Relaxed structures: InGaN2

Biaxial strain was applied to InGaN2 in the (0001) plane. Positive strain is tensile. Indices refer to the conventional cell of the ordered crystal (P3m1). The atoms and the rest of the lattice relaxed, so that the only stress is the imposed one.

InGaN2 (P3m1), relaxed in PBEsol (GPAW):
{"group": "P3m1", "cell": {"a": 3.371, "c": 5.515}, "sites": [["Ga", "1a", 0, 0, 0.5036], ["In", "1c", "2/3", "1/3", 0.0024], ["N", "1a", 0, 0, 0.8587], ["N", "1c", "2/3", "1/3", 0.3952]]}

InGaN2 (P3m1), -1.5% biaxial strain in the (0001) plane, relaxed in LDA (VASP):
{"group": "P3m1", "cell": {"a": 3.274, "c": 5.51}, "sites": [["Ga", "1a", 0, 0, 0.5059], ["In", "1c", "2/3", "1/3", 0.0068], ["N", "1a", 0, 0, 0.851], ["N", "1c", "2/3", "1/3", 0.3962]]}

InGaN2 (P3m1), -1.5% biaxial strain in the (0001) plane, relaxed in r2SCAN (VASP):
{"group": "P3m1", "cell": {"a": 3.315, "c": 5.558}, "sites": [["Ga", "1a", 0, 0, 0.5062], ["In", "1c", "2/3", "1/3", 0.0056], ["N", "1a", 0, 0, 0.8519], ["N", "1c", "2/3", "1/3", 0.3963]]}

InGaN2 (P3m1), -0.75% biaxial strain in the (0001) plane, relaxed in LDA (VASP):
{"group": "P3m1", "cell": {"a": 3.299, "c": 5.485}, "sites": [["Ga", "1a", 0, 0, 0.5053], ["In", "1c", "2/3", "1/3", 0.0052], ["N", "1a", 0, 0, 0.8524], ["N", "1c", "2/3", "1/3", 0.3971]]}

InGaN2 (P3m1), -0.75% biaxial strain in the (0001) plane, relaxed in r2SCAN (VASP):
{"group": "P3m1", "cell": {"a": 3.34, "c": 5.534}, "sites": [["Ga", "1a", 0, 0, 0.5055], ["In", "1c", "2/3", "1/3", 0.0041], ["N", "1a", 0, 0, 0.8533], ["N", "1c", "2/3", "1/3", 0.3971]]}

InGaN2 (P3m1), +0.75% biaxial strain in the (0001) plane, relaxed in LDA (VASP):
{"group": "P3m1", "cell": {"a": 3.349, "c": 5.435}, "sites": [["Ga", "1a", 0, 0, 0.5039], ["In", "1c", "2/3", "1/3", 0.0021], ["N", "1a", 0, 0, 0.8553], ["N", "1c", "2/3", "1/3", 0.3987]]}

InGaN2 (P3m1), +0.75% biaxial strain in the (0001) plane, relaxed in r2SCAN (VASP):
{"group": "P3m1", "cell": {"a": 3.39, "c": 5.484}, "sites": [["Ga", "1a", 0, 0, 0.5043], ["In", "1c", "2/3", "1/3", 0.001], ["N", "1a", 0, 0, 0.856], ["N", "1c", "2/3", "1/3", 0.3987]]}

InGaN2 (P3m1), +1.5% biaxial strain in the (0001) plane, relaxed in LDA (VASP):
{"group": "P3m1", "cell": {"a": 3.374, "c": 5.41}, "sites": [["Ga", "1a", 0, 0, 0.5033], ["In", "1c", "2/3", "1/3", 0.0005], ["N", "1a", 0, 0, 0.8568], ["N", "1c", "2/3", "1/3", 0.3995]]}

InGaN2 (P3m1), +1.5% biaxial strain in the (0001) plane, relaxed in PBEsol (GPAW):
{"group": "P3m1", "cell": {"a": 3.422, "c": 5.46}, "sites": [["Ga", "1a", 0, 0, 0.5021], ["In", "1c", "2/3", "1/3", 0.9991], ["N", "1a", 0, 0, 0.8616], ["N", "1c", "2/3", "1/3", 0.3971]]}

InGaN2 (P3m1), +1.5% biaxial strain in the (0001) plane, relaxed in r2SCAN (VASP):
{"group": "P3m1", "cell": {"a": 3.416, "c": 5.46}, "sites": [["Ga", "1a", 0, 0, 0.5037], ["In", "1c", "2/3", "1/3", 0.9994], ["N", "1a", 0, 0, 0.8574], ["N", "1c", "2/3", "1/3", 0.3994]]}

InGaN2 (P3m1), +1.5% biaxial strain in the (0001) plane, other dimensions held, relaxed in LDA (VASP):
{"group": "P3m1", "cell": {"a": 3.374, "c": 5.46}, "sites": [["Ga", "1a", 0, 0, 0.5042], ["In", "1c", "2/3", "1/3", 0.0013], ["N", "1a", 0, 0, 0.8559], ["N", "1c", "2/3", "1/3", 0.3986]]}

InGaN2 (P3m1), +1.5% biaxial strain in the (0001) plane, other dimensions held, relaxed in r2SCAN (VASP):
{"group": "P3m1", "cell": {"a": 3.416, "c": 5.509}, "sites": [["Ga", "1a", 0, 0, 0.5046], ["In", "1c", "2/3", "1/3", 0.0002], ["N", "1a", 0, 0, 0.8566], ["N", "1c", "2/3", "1/3", 0.3986]]}
